Relaxed structures: Ta2GaC

In Ta2GaC, one C atom in 8 was replaced by B or N. All runs used one cell of 32 atoms, in which the atoms and the lattice relaxed.

B substituting for C in Ta2GaC (P63/mmc), 1 in 8, relaxed in PBEsol (VASP):
{"group": "P-3m1", "cell": {"a": 6.206, "c": 13.507}, "sites": [["B", "1a", 0, 0, 0], ["C", "1b", 0, 0, 0.5], ["C", "3e", 0, 0.5, 0], ["C", "3f", 0, 0.5, 0.5], ["Ga", "2d", "1/3", "2/3", 0.7487], ["Ga", "6i", 0.1675, 0.335, 0.2503], ["Ta", "2d", "1/3", "2/3", 0.0903], ["Ta", "2d", "1/3", "2/3", 0.4103], ["Ta", "6i", 0.1665, 0.333, 0.5904], ["Ta", "6i", 0.1682, 0.3363, 0.908]]}

N substituting for C in Ta2GaC (P63/mmc), 1 in 8, relaxed in PBEsol (VASP):
{"group": "P-3m1", "cell": {"a": 6.189, "c": 13.487}, "sites": [["C", "1b", 0, 0, 0.5], ["C", "3e", 0, 0.5, 0], ["C", "3f", 0, 0.5, 0.5], ["Ga", "2d", "1/3", "2/3", 0.7506], ["Ga", "6i", 0.1664, 0.3327, 0.2499], ["N", "1a", 0, 0, 0], ["Ta", "2d", "1/3", "2/3", 0.0905], ["Ta", "2d", "1/3", "2/3", 0.4091], ["Ta", "6i", 0.1667, 0.3334, 0.5908], ["Ta", "6i", 0.167, 0.3339, 0.9099]]}
